Monoclinic Ta3HfO8 from first principles

Ta3HfO8 was derived from Ta3TiO8 (I-42m; itself made from Zr3GeO8 by substitution) by replacing Ti by Hf, then rearranging the Hf and Ta atoms into a pattern of space group P2/c.

The geometry is from r2SCAN (our DFT code, 500 eV cutoff) under symmetry constraints. Single-point runs followed with the hybrid HSE06 (our DFT code). Values from the machine-learned potential MACE-MPA-0 follow a separate relaxation.

Computing times, on virtual CPUs of a shared AMD EPYC server
Method | k-points | One run
r2SCAN (our DFT code) | 6×6×5 | 1.8 min on 2 CPUs
r2SCAN (VASP) | 6×6×5 | not given
r2SCAN-L (VASP) | 6×6×5 | not given
r2SCAN (our DFT code, second run) | 6×6×5 | 1.7 min on 2 CPUs
HSE06 (our DFT code) | 6×6×5 | 2.3 min on 12 CPUs
MACE-MPA-0 | n/a | under 1 s on 1 CPU
One run is the wall time to compute the 24-atom cell from scratch, at fixed geometry with those k-points, plus any analysis of its bands, orbitals and charges, which differs between methods.

HSE06 tends to make a metal's bands too wide and its moments too large, so a GGA is often nearer to measurement. The density of states is a broadened average over interpolated bands, and can be 20% or more from the value at the Fermi level itself.

Property | Method and value
Formation energy (eV/atom) | r2SCAN gives −2.821, MACE-MPA-0 gives −2.811
Volume per atom (Å³) | r2SCAN gives 10.33, MACE-MPA-0 gives 10.55
Density of states within 0.4 eV of E_F (states/eV per atom) | r2SCAN gives 0.53, HSE06 gives 0.36

It has no band gap in r2SCAN, and the states at the Fermi level are mainly Ta d. It has none in HSE06 either.

At 0 K, PBEsol in our DFT code finds it unstable, with imaginary vibration at the zone centre (down to 181i cm⁻¹).

The crystal is monoclinic, P2/c (No. 13), with a = 6.159 Å, b = 6.954 Å, c = 6.130 Å, β = 109.3°. Its sites are O 4g (0.128, 0.129, 0.625), 4g (0.363, 0.640, 0.384), 4g (0.621, 0.124, 0.126), 4g (0.125, 0.376, 0.123); Hf 2e (0, 0.120, 1/4); Ta 2f (1/2, 0.400, 1/4), 2f (1/2, 0.129, 3/4), 2e (0, 0.612, 1/4).